Relaxed structures: Nb2W5

Biaxial strain was applied to Nb2W5 in the (0001) plane. Positive strain is tensile. Indices refer to the conventional cell of the ordered crystal (R-3m). On the cubic axes of the simpler crystal in which Nb and W aren't told apart, (0001) is of the type {111}. The atoms and the rest of the lattice relaxed, so that the only stress is the imposed one.

Nb2W5 (R-3m), relaxed in vdW-DF3-opt2 (Quantum ESPRESSO):
{"group": "R-3m", "cell": {"a": 4.517, "c": 19.393}, "sites": [["Nb", "6c", 0, 0, 0.2855], ["W", "3a", 0, 0, 0], ["W", "6c", 0, 0, 0.1419], ["W", "6c", 0, 0, 0.4305]]}

Nb2W5 (R-3m), relaxed in AM05 (VASP):
{"group": "R-3m", "cell": {"a": 4.488, "c": 19.246}, "sites": [["Nb", "6c", 0, 0, 0.2854], ["W", "3a", 0, 0, 0], ["W", "6c", 0, 0, 0.1418], ["W", "6c", 0, 0, 0.431]]}

Nb2W5 (R-3m), relaxed in HSE12s (our DFT code) (doubtful: differences from other cells or methods may come from unequal k-meshes, smearings or other settings):
{"group": "R-3m", "cell": {"a": 4.492, "c": 19.52}, "sites": [["Nb", "6c", 0, 0, 0.2857], ["W", "3a", 0, 0, 0], ["W", "6c", 0, 0, 0.1415], ["W", "6c", 0, 0, 0.4311]]}

Nb2W5 (R-3m), relaxed in rev-vdW-DF2 (CP2K):
{"group": "R-3m", "cell": {"a": 4.53, "c": 19.449}, "sites": [["Nb", "6c", 0, 0, 0.2855], ["W", "3a", 0, 0, 0], ["W", "6c", 0, 0, 0.1419], ["W", "6c", 0, 0, 0.4308]]}

Nb2W5 (R-3m), -0.5% biaxial strain in the (0001) plane, relaxed in r2SCAN (our DFT code):
{"group": "R-3m", "cell": {"a": 4.503, "c": 19.536}, "sites": [["Nb", "6c", 0, 0, 0.2856], ["W", "3a", 0, 0, 0], ["W", "6c", 0, 0, 0.1418], ["W", "6c", 0, 0, 0.4308]]}

Nb2W5 (R-3m), -0.5% biaxial strain in the (0001) plane, relaxed in PBEsol (our DFT code):
{"group": "R-3m", "cell": {"a": 4.478, "c": 19.413}, "sites": [["Nb", "6c", 0, 0, 0.2855], ["W", "3a", 0, 0, 0], ["W", "6c", 0, 0, 0.1419], ["W", "6c", 0, 0, 0.4305]]}

Nb2W5 (R-3m), -0.5% biaxial strain in the (0001) plane, relaxed in vdW-DF3-opt2 (Quantum ESPRESSO):
{"group": "R-3m", "cell": {"a": 4.495, "c": 19.492}, "sites": [["Nb", "6c", 0, 0, 0.2855], ["W", "3a", 0, 0, 0], ["W", "6c", 0, 0, 0.1419], ["W", "6c", 0, 0, 0.4305]]}

Nb2W5 (R-3m), -0.5% biaxial strain in the (0001) plane, relaxed in r2SCAN+SOC (our DFT code):
{"group": "R-3m", "cell": {"a": 4.504, "c": 19.538}, "sites": [["Nb", "6c", 0, 0, 0.2855], ["W", "3a", 0, 0, 0], ["W", "6c", 0, 0, 0.1418], ["W", "6c", 0, 0, 0.4308]]}

Nb2W5 (R-3m), -0.5% biaxial strain in the (0001) plane, relaxed in HSE06 (our DFT code) (doubtful: differences from other cells or methods may come from unequal k-meshes, smearings or other settings):
{"group": "R-3m", "cell": {"a": 4.475, "c": 19.646}, "sites": [["Nb", "6c", 0, 0, 0.2857], ["W", "3a", 0, 0, 0], ["W", "6c", 0, 0, 0.1415], ["W", "6c", 0, 0, 0.431]]}

Nb2W5 (R-3m), +0.5% biaxial strain in the (0001) plane, relaxed in r2SCAN (our DFT code):
{"group": "R-3m", "cell": {"a": 4.548, "c": 19.335}, "sites": [["Nb", "6c", 0, 0, 0.2855], ["W", "3a", 0, 0, 0], ["W", "6c", 0, 0, 0.1418], ["W", "6c", 0, 0, 0.4308]]}

Nb2W5 (R-3m), +0.5% biaxial strain in the (0001) plane, relaxed in PBEsol (our DFT code):
{"group": "R-3m", "cell": {"a": 4.523, "c": 19.222}, "sites": [["Nb", "6c", 0, 0, 0.2855], ["W", "3a", 0, 0, 0], ["W", "6c", 0, 0, 0.1419], ["W", "6c", 0, 0, 0.4305]]}

Nb2W5 (R-3m), +0.5% biaxial strain in the (0001) plane, relaxed in vdW-DF3-opt2 (Quantum ESPRESSO):
{"group": "R-3m", "cell": {"a": 4.54, "c": 19.301}, "sites": [["Nb", "6c", 0, 0, 0.2855], ["W", "3a", 0, 0, 0], ["W", "6c", 0, 0, 0.1419], ["W", "6c", 0, 0, 0.4305]]}

Nb2W5 (R-3m), +0.5% biaxial strain in the (0001) plane, relaxed in r2SCAN+SOC (our DFT code):
{"group": "R-3m", "cell": {"a": 4.549, "c": 19.342}, "sites": [["Nb", "6c", 0, 0, 0.2855], ["W", "3a", 0, 0, 0], ["W", "6c", 0, 0, 0.1418], ["W", "6c", 0, 0, 0.4308]]}

Nb2W5 (R-3m), +0.5% biaxial strain in the (0001) plane, relaxed in HSE06 (our DFT code) (doubtful: differences from other cells or methods may come from unequal k-meshes, smearings or other settings):
{"group": "R-3m", "cell": {"a": 4.52, "c": 19.413}, "sites": [["Nb", "6c", 0, 0, 0.2857], ["W", "3a", 0, 0, 0], ["W", "6c", 0, 0, 0.1415], ["W", "6c", 0, 0, 0.4309]]}

Nb2W5 (R-3m), +1% biaxial strain in the (0001) plane, relaxed in r2SCAN (our DFT code):
{"group": "R-3m", "cell": {"a": 4.571, "c": 19.25}, "sites": [["Nb", "6c", 0, 0, 0.2855], ["W", "3a", 0, 0, 0], ["W", "6c", 0, 0, 0.1417], ["W", "6c", 0, 0, 0.4308]]}

Nb2W5 (R-3m), +1% biaxial strain in the (0001) plane, relaxed in PBEsol (our DFT code):
{"group": "R-3m", "cell": {"a": 4.545, "c": 19.138}, "sites": [["Nb", "6c", 0, 0, 0.2855], ["W", "3a", 0, 0, 0], ["W", "6c", 0, 0, 0.1419], ["W", "6c", 0, 0, 0.4305]]}

Nb2W5 (R-3m), +1% biaxial strain in the (0001) plane, relaxed in vdW-DF3-opt2 (Quantum ESPRESSO):
{"group": "R-3m", "cell": {"a": 4.562, "c": 19.216}, "sites": [["Nb", "6c", 0, 0, 0.2855], ["W", "3a", 0, 0, 0], ["W", "6c", 0, 0, 0.1418], ["W", "6c", 0, 0, 0.4305]]}

Nb2W5 (R-3m), +1% biaxial strain in the (0001) plane, relaxed in AM05 (VASP):
{"group": "R-3m", "cell": {"a": 4.533, "c": 19.069}, "sites": [["Nb", "6c", 0, 0, 0.2854], ["W", "3a", 0, 0, 0], ["W", "6c", 0, 0, 0.1417], ["W", "6c", 0, 0, 0.431]]}

Nb2W5 (R-3m), +1% biaxial strain in the (0001) plane, relaxed in r2SCAN+SOC (our DFT code):
{"group": "R-3m", "cell": {"a": 4.572, "c": 19.258}, "sites": [["Nb", "6c", 0, 0, 0.2855], ["W", "3a", 0, 0, 0], ["W", "6c", 0, 0, 0.1418], ["W", "6c", 0, 0, 0.4308]]}

Nb2W5 (R-3m), +1% biaxial strain in the (0001) plane, relaxed in HSE06 (our DFT code) (doubtful: differences from other cells or methods may come from unequal k-meshes, smearings or other settings):
{"group": "R-3m", "cell": {"a": 4.542, "c": 19.28}, "sites": [["Nb", "6c", 0, 0, 0.2856], ["W", "3a", 0, 0, 0], ["W", "6c", 0, 0, 0.1416], ["W", "6c", 0, 0, 0.4309]]}

Nb2W5 (R-3m), +1% biaxial strain in the (0001) plane, relaxed in HSE12s (our DFT code) (doubtful: differences from other cells or methods may come from unequal k-meshes, smearings or other settings):
{"group": "R-3m", "cell": {"a": 4.537, "c": 19.266}, "sites": [["Nb", "6c", 0, 0, 0.2856], ["W", "3a", 0, 0, 0], ["W", "6c", 0, 0, 0.1415], ["W", "6c", 0, 0, 0.4309]]}

Nb2W5 (R-3m), +1% biaxial strain in the (0001) plane, relaxed in rev-vdW-DF2 (CP2K):
{"group": "R-3m", "cell": {"a": 4.576, "c": 19.273}, "sites": [["Nb", "6c", 0, 0, 0.2854], ["W", "3a", 0, 0, 0], ["W", "6c", 0, 0, 0.1418], ["W", "6c", 0, 0, 0.4307]]}

Nb2W5 (R-3m), +1% biaxial strain in the (0001) plane, other dimensions held, relaxed in r2SCAN (our DFT code):
{"group": "R-3m", "cell": {"a": 4.571, "c": 19.431}, "sites": [["Nb", "6c", 0, 0, 0.2855], ["W", "3a", 0, 0, 0], ["W", "6c", 0, 0, 0.1417], ["W", "6c", 0, 0, 0.4309]]}

Nb2W5 (R-3m), +1% biaxial strain in the (0001) plane, other dimensions held, relaxed in PBEsol (our DFT code):
{"group": "R-3m", "cell": {"a": 4.545, "c": 19.313}, "sites": [["Nb", "6c", 0, 0, 0.2855], ["W", "3a", 0, 0, 0], ["W", "6c", 0, 0, 0.1418], ["W", "6c", 0, 0, 0.4306]]}

Nb2W5 (R-3m), +1% biaxial strain in the (0001) plane, other dimensions held, relaxed in vdW-DF3-opt2 (Quantum ESPRESSO):
{"group": "R-3m", "cell": {"a": 4.562, "c": 19.393}, "sites": [["Nb", "6c", 0, 0, 0.2855], ["W", "3a", 0, 0, 0], ["W", "6c", 0, 0, 0.1418], ["W", "6c", 0, 0, 0.4306]]}

Nb2W5 (R-3m), +1% biaxial strain in the (0001) plane, other dimensions held, relaxed in r2SCAN+SOC (our DFT code):
{"group": "R-3m", "cell": {"a": 4.572, "c": 19.434}, "sites": [["Nb", "6c", 0, 0, 0.2855], ["W", "3a", 0, 0, 0], ["W", "6c", 0, 0, 0.1418], ["W", "6c", 0, 0, 0.4309]]}

Nb2W5 (R-3m), +1% biaxial strain in the (0001) plane, other dimensions held, relaxed in HSE06 (our DFT code) (doubtful: differences from other cells or methods may come from unequal k-meshes, smearings or other settings):
{"group": "R-3m", "cell": {"a": 4.542, "c": 19.537}, "sites": [["Nb", "6c", 0, 0, 0.2857], ["W", "3a", 0, 0, 0], ["W", "6c", 0, 0, 0.1414], ["W", "6c", 0, 0, 0.4311]]}
